Relaxed structures: Ca2TiPt3Si4

One point defect at a time was put into Ca2TiPt3Si4: Ca vacancy; Pt vacancy (4-fold site); Si interstitial. The perfect cell has 30 atoms. Its lattice was held, and the atoms relaxed.

Ca2TiPt3Si4 (P-4m2), relaxed in r2SCAN:
{"group": "P-4m2", "cell": {"a": 4.11, "c": 10.502}, "sites": [["Ca", "2g", 0, 0.5, 0.7465], ["Pt", "1b", 0.5, 0.5, 0], ["Pt", "2g", 0, 0.5, 0.3777], ["Si", "1c", 0.5, 0.5, 0.5], ["Si", "1d", 0, 0, 0.5], ["Si", "2g", 0, 0.5, 0.1425], ["Ti", "1a", 0, 0, 0]]}

Ca2TiPt3Si4 (P-4m2), relaxed in PBEsol:
{"group": "P-4m2", "cell": {"a": 4.084, "c": 10.468}, "sites": [["Ca", "2g", 0, 0.5, 0.7474], ["Pt", "1b", 0.5, 0.5, 0], ["Pt", "2g", 0, 0.5, 0.3766], ["Si", "1c", 0.5, 0.5, 0.5], ["Si", "1d", 0, 0, 0.5], ["Si", "2g", 0, 0.5, 0.1427], ["Ti", "1a", 0, 0, 0]]}

Ca2TiPt3Si4 (P-4m2), relaxed in r2SCAN+D3(BJ)-ATM:
{"group": "P-4m2", "cell": {"a": 4.092, "c": 10.481}, "sites": [["Ca", "2g", 0, 0.5, 0.7467], ["Pt", "1b", 0.5, 0.5, 0], ["Pt", "2g", 0, 0.5, 0.3772], ["Si", "1c", 0.5, 0.5, 0.5], ["Si", "1d", 0, 0, 0.5], ["Si", "2g", 0, 0.5, 0.1428], ["Ti", "1a", 0, 0, 0]]}

A neutral Ca vacancy in Ca2TiPt3Si4 (P-4m2), 30-atom cell, relaxed in r2SCAN:
29
Lattice="-4.1097 -4.1097 0 -4.1097 8.2194 0 0 0 -10.5023" pbc="T T T"
Pt -2.055 2.055 -10.5
Ti -4.08 4.174 -10.425
Ti -4.139 8.155 -10.425
Si -6.117 0.014 -8.994
Si -2.103 -0.014 -8.994
Si -6.165 4.11 -9.014
Ca -4.098 -2.044 -7.847
Ca -4.121 2.044 -7.847
Pt -6.165 4.11 -6.573
Pt -2.016 0.007 -6.531
Pt -2.093 4.102 -6.531
Si -4.11 0 -5.287
Si -6.19 2.062 -5.282
Si -8.185 4.104 -5.258
Si -4.144 4.115 -5.258
Si -6.139 6.157 -5.282
Si -2.055 2.055 -5.246
Pt -4.095 -2.044 -3.976
Pt -4.125 2.044 -3.976
Pt -4.11 6.165 -3.966
Ca -2.049 -0.004 -2.659
Ca -2.061 4.113 -2.659
Ca -6.165 4.11 -2.631
Si -4.117 -2.109 -1.48
Si -4.102 2.109 -1.48
Si -4.11 6.165 -1.499
Pt -2.071 -2.06 -0.016
Ti -4.11 0 -0.031
Pt -6.149 2.06 -0.016

A neutral Ca vacancy in Ca2TiPt3Si4 (P-4m2), 30-atom cell, relaxed in PBEsol:
29
Lattice="-4.0838 -4.0838 0 -4.084 8.1678 0 0 0 -10.4676" pbc="T T T"
Ti -4.056 4.139 -10.395
Ti -4.111 8.112 -10.395
Si -6.077 0.016 -8.964
Si -2.09 -0.016 -8.964
Si -6.126 4.084 -8.976
Ca -4.074 -2.03 -7.83
Ca -4.094 2.03 -7.83
Pt -6.126 4.084 -6.555
Pt -2.001 0.009 -6.524
Pt -2.083 4.075 -6.524
Si -4.084 0 -5.275
Si -6.151 2.044 -5.264
Si -6.101 6.123 -5.264
Si -2.042 2.042 -5.228
Si -8.136 4.08 -5.236
Si -4.116 4.087 -5.236
Pt -4.069 -2.026 -3.952
Pt -4.099 2.026 -3.952
Pt -4.084 6.126 -3.936
Ca -2.035 -0.004 -2.641
Ca -6.126 4.084 -2.615
Ca -2.049 4.088 -2.641
Si -4.091 -2.097 -1.484
Si -4.077 2.097 -1.484
Si -4.084 6.126 -1.492
Pt -2.056 -2.049 -0.015
Ti -4.084 0 -0.039
Pt -6.111 2.049 -0.015
Pt -2.042 2.042 0.001

A neutral Pt vacancy (4-fold site) in Ca2TiPt3Si4 (P-4m2), 30-atom cell, relaxed in r2SCAN:
{"group": "C222", "cell": {"a": 5.812, "b": 17.436, "c": 10.502}, "sites": [["Ca", "4k", 0.25, 0.25, 0.2544], ["Ca", "8l", 0.2445, 0.0832, 0.7461], ["Pt", "4g", 0, 0.3327, 0], ["Pt", "4k", 0.25, 0.25, 0.6221], ["Pt", "8l", 0.2472, 0.4163, 0.3785], ["Si", "2c", 0, 0.5, 0.5], ["Si", "2d", 0, 0, 0.5], ["Si", "4h", 0, 0.1665, 0.5], ["Si", "4h", 0, 0.3328, 0.5], ["Si", "4k", 0.25, 0.25, 0.8588], ["Si", "8l", 0.2374, 0.4135, 0.1458], ["Ti", "2b", 0, 0.5, 0], ["Ti", "4g", 0, 0.1651, 0]]}

A neutral Pt vacancy (4-fold site) in Ca2TiPt3Si4 (P-4m2), 30-atom cell, relaxed in PBEsol:
{"group": "C222", "cell": {"a": 5.775, "b": 17.327, "c": 10.468}, "sites": [["Ca", "4k", 0.25, 0.25, 0.2531], ["Ca", "8l", 0.2448, 0.0833, 0.7471], ["Pt", "4g", 0, 0.3326, 0], ["Pt", "4k", 0.25, 0.25, 0.6234], ["Pt", "8l", 0.2474, 0.4163, 0.3774], ["Si", "2c", 0, 0.5, 0.5], ["Si", "2d", 0, 0, 0.5], ["Si", "4h", 0, 0.1666, 0.5], ["Si", "4h", 0, 0.3327, 0.5], ["Si", "4k", 0.25, 0.25, 0.8586], ["Si", "8l", 0.2381, 0.4139, 0.1457], ["Ti", "2b", 0, 0.5, 0], ["Ti", "4g", 0, 0.165, 0]]}

A neutral Si interstitial in Ca2TiPt3Si4 (P-4m2), 30-atom cell, relaxed in r2SCAN:
31
Lattice="-4.1097 -4.1097 0 -4.1097 8.2194 0 0 0 -10.5023" pbc="T T T"
Pt -2.073 -2.064 -10.451
Ti -4.211 0.115 -10.475
Pt -2.037 2.064 -10.451
Ti -8.118 3.995 -10.475
Ti -4.11 4.11 -10.466
Si -6.165 2.055 -9.737
Si -2.055 0 -9.043
Si -2.083 3.976 -8.837
Si -6.136 4.243 -8.837
Ca -4.11 -2.055 -7.8
Ca -4.088 2.017 -7.663
Ca -4.131 6.202 -7.663
Pt -2.055 0 -6.57
Pt -2.082 4.045 -6.437
Pt -6.138 4.174 -6.437
Si -4.08 -0.018 -5.262
Si -0.03 0.018 -5.262
Si -6.165 2.055 -5.283
Si -2.002 -1.968 -5.219
Si -2.108 1.968 -5.219
Si -4.11 4.11 -5.168
Pt -4.11 -2.055 -3.99
Pt -4.167 2.008 -3.93
Pt -4.052 6.211 -3.93
Ca -1.979 3.873 -2.892
Ca -6.241 4.346 -2.892
Ca -2.055 0 -2.664
Si -3.813 2.102 -1.569
Si -4.406 6.117 -1.569
Pt -6.165 2.055 -1.47
Si -4.11 -2.055 -1.38

A neutral Si interstitial in Ca2TiPt3Si4 (P-4m2), 30-atom cell, relaxed in PBEsol:
31
Lattice="-4.0838 -4.0838 0 -4.084 8.1678 0 0 0 -10.4676" pbc="T T T"
Pt -2.075 -2.035 -10.416
Ti -4.198 0.114 -10.443
Pt -2.009 2.035 -10.416
Ti -8.053 3.97 -10.443
Ti -4.084 4.084 -10.428
Si -6.126 2.042 -9.709
Si -2.042 0 -9.008
Si -2.077 3.932 -8.809
Si -6.091 4.236 -8.809
Ca -4.084 -2.042 -7.776
Ca -4.069 1.999 -7.647
Ca -4.098 6.169 -7.647
Pt -2.042 0 -6.557
Pt -2.073 4.016 -6.425
Pt -6.094 4.152 -6.425
Si -6.126 2.042 -5.271
Si -1.982 -1.956 -5.193
Si -4.06 -0.017 -5.246
Si -0.024 0.017 -5.246
Si -2.101 1.956 -5.193
Si -4.084 4.084 -5.143
Pt -4.084 -2.042 -3.965
Pt -4.154 1.992 -3.899
Pt -4.014 6.176 -3.899
Ca -1.969 3.843 -2.882
Ca -6.199 4.325 -2.882
Ca -2.042 0 -2.652
Si -3.777 2.092 -1.556
Si -4.391 6.076 -1.556
Pt -6.126 2.042 -1.481
Si -4.084 -2.042 -1.395

A neutral Si interstitial in Ca2TiPt3Si4 (P-4m2), 30-atom cell, relaxed in r2SCAN+D3(BJ)-ATM:
31
Lattice="-4.0922 -4.0922 0 -4.0922 8.1845 0 0 0 -10.4813" pbc="T T T"
Ti -4.195 0.115 -10.456
Ti -8.082 3.977 -10.456
Pt -2.069 -2.054 -10.428
Pt -2.024 2.054 -10.428
Ti -4.092 4.092 -10.444
Si -6.138 2.046 -9.721
Si -2.046 0 -9.022
Si -2.075 3.959 -8.818
Si -6.11 4.226 -8.818
Ca -4.092 -2.046 -7.785
Ca -4.073 2.008 -7.652
Ca -4.112 6.176 -7.652
Pt -2.046 0 -6.563
Pt -2.074 4.027 -6.428
Pt -6.111 4.157 -6.428
Si -4.063 -0.016 -5.252
Si -0.03 0.016 -5.252
Si -6.138 2.046 -5.274
Si -1.99 -1.959 -5.206
Si -2.102 1.959 -5.206
Si -4.092 4.092 -5.156
Pt -4.092 -2.046 -3.977
Pt -4.153 1.999 -3.914
Pt -4.031 6.185 -3.914
Ca -1.971 3.856 -2.887
Ca -6.213 4.328 -2.887
Ca -2.046 0 -2.657
Si -3.792 2.096 -1.563
Si -4.393 6.089 -1.563
Pt -6.138 2.046 -1.474
Si -4.092 -2.046 -1.384
